Relaxed structures: Ga2O3

In Ga2O3, one O atom in 24 was replaced by H, Ge or Br. All runs used one cell of 40 atoms, in which the atoms and the lattice relaxed.

H substituting for O in Ga2O3 (R-3c), 1 in 24, relaxed in r2SCAN:
{"group": "C2", "cell": {"a": 10.691, "b": 10.061, "c": 7.307, "beta": 95.37}, "sites": [["Ga", "4c", 0.1051, 0.2502, 0.894], ["Ga", "4c", 0.1055, 0.7494, 0.3929], ["Ga", "4c", 0.1055, 0.251, 0.3957], ["Ga", "4c", 0.1132, 0.7609, 0.8893], ["Ga", "4c", 0.1437, 0.5001, 0.6059], ["Ga", "4c", 0.1438, 0.0007, 0.1074], ["Ga", "4c", 0.1444, 0.0021, 0.6002], ["Ga", "4c", 0.1452, 0.5, 0.1057], ["H", "2a", 0, 0.5679, 0], ["O", "2a", 0, 0.0977, 0], ["O", "2b", 0, 0.402, 0.5], ["O", "2b", 0, 0.9002, 0.5], ["O", "4c", 0.0735, 0.8208, 0.146], ["O", "4c", 0.074, 0.6728, 0.659], ["O", "4c", 0.0763, 0.1748, 0.6511], ["O", "4c", 0.0764, 0.325, 0.1519], ["O", "4c", 0.173, 0.5761, 0.3513], ["O", "4c", 0.1735, 0.0762, 0.348], ["O", "4c", 0.1754, 0.9309, 0.8465], ["O", "4c", 0.1763, 0.4232, 0.8473], ["O", "4c", 0.2476, 0.654, 0.9981], ["O", "4c", 0.2486, 0.8478, 0.5005]]}

H substituting for O in Ga2O3 (R-3c), 1 in 24, relaxed in PBEsol:
{"group": "C2", "cell": {"a": 10.701, "b": 10.097, "c": 7.324, "beta": 95.25}, "sites": [["Ga", "4c", 0.1057, 0.25, 0.894], ["Ga", "4c", 0.1057, 0.2512, 0.3952], ["Ga", "4c", 0.1058, 0.7492, 0.393], ["Ga", "4c", 0.1131, 0.7609, 0.8886], ["Ga", "4c", 0.1432, 0.0004, 0.1082], ["Ga", "4c", 0.1435, 0.5, 0.6061], ["Ga", "4c", 0.144, 0.0022, 0.6006], ["Ga", "4c", 0.1454, 0.4998, 0.1051], ["H", "2a", 0, 0.5692, 0], ["O", "2a", 0, 0.0985, 0], ["O", "2b", 0, 0.4016, 0.5], ["O", "2b", 0, 0.8998, 0.5], ["O", "4c", 0.0731, 0.8205, 0.146], ["O", "4c", 0.0739, 0.6728, 0.6582], ["O", "4c", 0.076, 0.1751, 0.651], ["O", "4c", 0.0765, 0.3252, 0.151], ["O", "4c", 0.1729, 0.5757, 0.3503], ["O", "4c", 0.174, 0.0762, 0.3487], ["O", "4c", 0.1753, 0.9312, 0.8471], ["O", "4c", 0.1764, 0.4234, 0.8481], ["O", "4c", 0.2467, 0.6531, 0.9981], ["O", "4c", 0.2487, 0.8484, 0.5003]]}

H substituting for O in Ga2O3 (R-3c), 1 in 24, relaxed in r2SCAN+rVV10:
{"group": "C2", "cell": {"a": 10.662, "b": 10.039, "c": 7.291, "beta": 95.29}, "sites": [["Ga", "4c", 0.1052, 0.2503, 0.8941], ["Ga", "4c", 0.1056, 0.251, 0.3954], ["Ga", "4c", 0.1056, 0.7494, 0.3931], ["Ga", "4c", 0.1131, 0.7605, 0.8893], ["Ga", "4c", 0.1436, 0.0006, 0.1074], ["Ga", "4c", 0.1438, 0.5, 0.606], ["Ga", "4c", 0.1442, 0.0021, 0.6005], ["Ga", "4c", 0.1451, 0.5003, 0.1058], ["H", "2a", 0, 0.5688, 0], ["O", "2a", 0, 0.0978, 0], ["O", "2b", 0, 0.4019, 0.5], ["O", "2b", 0, 0.9, 0.5], ["O", "4c", 0.0735, 0.8208, 0.1461], ["O", "4c", 0.0739, 0.6726, 0.659], ["O", "4c", 0.0763, 0.1748, 0.6512], ["O", "4c", 0.0764, 0.3252, 0.1518], ["O", "4c", 0.1732, 0.5761, 0.3515], ["O", "4c", 0.1734, 0.0762, 0.348], ["O", "4c", 0.1753, 0.9309, 0.8466], ["O", "4c", 0.1764, 0.4232, 0.8473], ["O", "4c", 0.2478, 0.6539, 0.9979], ["O", "4c", 0.2486, 0.8478, 0.5006]]}

H substituting for O in Ga2O3 (R-3c), 1 in 24, relaxed in HSE06:
{"group": "C2", "cell": {"a": 10.71, "b": 10.058, "c": 7.297, "beta": 95.41}, "sites": [["Ga", "4c", 0.1052, 0.2502, 0.8942], ["Ga", "4c", 0.1054, 0.7493, 0.3933], ["Ga", "4c", 0.1055, 0.2513, 0.3958], ["Ga", "4c", 0.1132, 0.7604, 0.8895], ["Ga", "4c", 0.1433, 0.0006, 0.1079], ["Ga", "4c", 0.1437, 0.5001, 0.6055], ["Ga", "4c", 0.1442, 0.0021, 0.6], ["Ga", "4c", 0.1466, 0.4995, 0.105], ["H", "2a", 0, 0.5694, 0], ["O", "2a", 0, 0.0977, 0], ["O", "2b", 0, 0.4021, 0.5], ["O", "2b", 0, 0.9002, 0.5], ["O", "4c", 0.0735, 0.8208, 0.1464], ["O", "4c", 0.0742, 0.6726, 0.6585], ["O", "4c", 0.0762, 0.1749, 0.651], ["O", "4c", 0.0768, 0.3255, 0.1517], ["O", "4c", 0.1725, 0.576, 0.3503], ["O", "4c", 0.1736, 0.0764, 0.3487], ["O", "4c", 0.175, 0.9306, 0.8464], ["O", "4c", 0.1761, 0.4236, 0.8476], ["O", "4c", 0.2477, 0.6537, 0.9982], ["O", "4c", 0.2486, 0.8478, 0.5003]]}

Br substituting for O in Ga2O3 (R-3c), 1 in 24, relaxed in r2SCAN:
{"group": "C2", "cell": {"a": 11.158, "b": 10.19, "c": 7.239, "beta": 94.67}, "sites": [["Br", "2a", 0, 0.5804, 0], ["Ga", "4c", 0.1062, 0.2543, 0.4011], ["Ga", "4c", 0.1065, 0.2488, 0.8946], ["Ga", "4c", 0.1092, 0.7503, 0.3941], ["Ga", "4c", 0.1237, 0.7565, 0.8899], ["Ga", "4c", 0.1357, 0.0031, 0.1135], ["Ga", "4c", 0.137, 0.0045, 0.5879], ["Ga", "4c", 0.1446, 0.4996, 0.6054], ["Ga", "4c", 0.1766, 0.4808, 0.1256], ["O", "2a", 0, 0.1008, 0], ["O", "2b", 0, 0.4052, 0.5], ["O", "2b", 0, 0.9017, 0.5], ["O", "4c", 0.0747, 0.1767, 0.65], ["O", "4c", 0.0812, 0.6763, 0.6496], ["O", "4c", 0.0814, 0.8269, 0.1483], ["O", "4c", 0.0854, 0.3225, 0.154], ["O", "4c", 0.1614, 0.9301, 0.8371], ["O", "4c", 0.1701, 0.0799, 0.3493], ["O", "4c", 0.1786, 0.5765, 0.3539], ["O", "4c", 0.1795, 0.4195, 0.8507], ["O", "4c", 0.2438, 0.1492, 0.0007], ["O", "4c", 0.2498, 0.8505, 0.4991]]}

Br substituting for O in Ga2O3 (R-3c), 1 in 24, relaxed in PBEsol:
{"group": "C2", "cell": {"a": 11.132, "b": 10.207, "c": 7.271, "beta": 94.54}, "sites": [["Br", "2a", 0, 0.5799, 0], ["Ga", "4c", 0.1061, 0.2544, 0.4003], ["Ga", "4c", 0.1069, 0.2487, 0.8945], ["Ga", "4c", 0.1086, 0.7499, 0.3935], ["Ga", "4c", 0.1219, 0.757, 0.889], ["Ga", "4c", 0.1358, 0.0028, 0.114], ["Ga", "4c", 0.1371, 0.0046, 0.5879], ["Ga", "4c", 0.1447, 0.4996, 0.6064], ["Ga", "4c", 0.1768, 0.481, 0.1262], ["O", "2a", 0, 0.1014, 0], ["O", "2b", 0, 0.4049, 0.5], ["O", "2b", 0, 0.9012, 0.5], ["O", "4c", 0.0742, 0.177, 0.6496], ["O", "4c", 0.0791, 0.8263, 0.1479], ["O", "4c", 0.0798, 0.6761, 0.6493], ["O", "4c", 0.0846, 0.3226, 0.1534], ["O", "4c", 0.1605, 0.9308, 0.8378], ["O", "4c", 0.1711, 0.0799, 0.3493], ["O", "4c", 0.1791, 0.5763, 0.3546], ["O", "4c", 0.1808, 0.4196, 0.8512], ["O", "4c", 0.2447, 0.1491, 0.0007], ["O", "4c", 0.2493, 0.8508, 0.4992]]}

Br substituting for O in Ga2O3 (R-3c), 1 in 24, relaxed in r2SCAN+rVV10:
{"group": "C2", "cell": {"a": 11.099, "b": 10.168, "c": 7.233, "beta": 94.61}, "sites": [["Br", "2a", 0, 0.5795, 0], ["Ga", "4c", 0.1063, 0.2543, 0.4008], ["Ga", "4c", 0.1068, 0.2487, 0.8945], ["Ga", "4c", 0.1086, 0.75, 0.3939], ["Ga", "4c", 0.1224, 0.757, 0.8895], ["Ga", "4c", 0.1357, 0.0029, 0.1137], ["Ga", "4c", 0.1371, 0.0045, 0.588], ["Ga", "4c", 0.1447, 0.4997, 0.6059], ["Ga", "4c", 0.1769, 0.4809, 0.1259], ["O", "2a", 0, 0.1011, 0], ["O", "2b", 0, 0.4052, 0.5], ["O", "2b", 0, 0.9015, 0.5], ["O", "4c", 0.0746, 0.1768, 0.6499], ["O", "4c", 0.0799, 0.8266, 0.1484], ["O", "4c", 0.0803, 0.6761, 0.6497], ["O", "4c", 0.0853, 0.3225, 0.1538], ["O", "4c", 0.1606, 0.9306, 0.8374], ["O", "4c", 0.1706, 0.0799, 0.3491], ["O", "4c", 0.1787, 0.5765, 0.3541], ["O", "4c", 0.1806, 0.4194, 0.8505], ["O", "4c", 0.2445, 0.1494, 0.0007], ["O", "4c", 0.2493, 0.8505, 0.4994]]}
